Ba2AuCu2 (R-3m)

Ba2AuCu2 was derived from Ba2RhCu2 (R-3m) by replacing Rh by Au.

Method
Our DFT code relaxed the cell in r2SCAN, with our DFT code's soft PAW datasets, plane waves to 500 eV, Gaussian smearing of 0.1 eV. A copy was also relaxed with the hybrid HSE06 (our DFT code).

Computing times, on virtual CPUs of a shared AMD EPYC server
Method | k-points | One run
r2SCAN (our DFT code) | 9×9×9 | 90 s on 1 CPU
r2SCAN+SOC (our DFT code) | 9×9×9 | 90 s on 2 CPUs
HSE06 (our DFT code) | 7×7×7 | 37 s on 8 CPUs
HSE12 (our DFT code) | 7×7×7 | 38 s on 8 CPUs
One run is the wall time to compute the 5-atom cell from scratch, at fixed geometry with those k-points, plus any analysis of its bands, orbitals and charges, which differs between methods.

A machine-learned potential finds that this structure, once disturbed, distorts and gains at least 11 meV per atom. The plasma energy is the unscreened one, from the bands' slopes on the Fermi surface, which was sampled on a fine grid of its own, and not on the k-mesh. It is not the plasmon's energy, which is shifted by transitions between bands. Among metals that have been measured, Drude fits to optical data mostly come within 10% of such values for simple and noble metals. They are up to about 40% lower for transition metals and their compounds, and lower still for strongly correlated ones. The mean over directions is a root mean square, and can be far from the value in any one direction: here the values in the basal plane and along c differ by a factor of up to 1.8. Spin-orbit coupling can matter with Au: in tests on metals with 5d elements, it lowered the plasma energy by 5% typically and 17% at most. The product ρλ of resistivity and mean free path follows from the Fermi surface alone, which was sampled on a fine grid of its own, and not on the k-mesh. It assumes one mean free path λ for all electrons, and gives neither ρ nor λ by itself. The smaller it is, the less resistivity a thin film's or wire's surfaces add. As a guide to real films it is rough: among metals that have been measured, fits to resistivity against thickness match it for some, and are larger for most, at times tenfold. The mean over directions is a harmonic one, and can be far from the value in any one direction: here the values in the basal plane and along c differ by a factor of up to 2.0. Spin-orbit coupling can matter with Au: in tests on W and Pt, it raised ρλ by 10 to 25%. HSE06 tends to make a metal's bands too wide and its moments too large, so a GGA is often nearer to measurement.

Structure
The crystal is trigonal (R-3m). Its primitive cell in POSCAR format:
Ba2AuCu2
1.0
2.2285 3.8599 0
-2.2285 3.8599 0
0 -2.5732 9.5759
Cu Au Ba
2 1 2
Direct
0.3169 0.3169 0.9507
0.6831 0.6831 0.0493
0 0 0
0.4229 0.4229 0.2688
0.5771 0.5771 0.7312

Stability
At 0 K, PBEsol in our DFT code finds almost no stiffness against one strain.

Properties
Property | Method and value
Formation energy (eV/atom) | r2SCAN gives −0.196, HSE06 gives −0.193
Volume per atom (Å³) | r2SCAN gives 32.95, HSE06 gives 34.40
Drude plasma energy (mean over directions), in eV | r2SCAN gives 2.92
Resistivity times mean free path, ρλ (mean over directions), in 10⁻¹⁶ Ω m² | r2SCAN gives 26.2

It has no band gap in r2SCAN. It has none in HSE06 or HSE12 either. Local-orbital PBEsol in the program SIESTA disagrees on the formation energy, giving −0.055 eV/atom.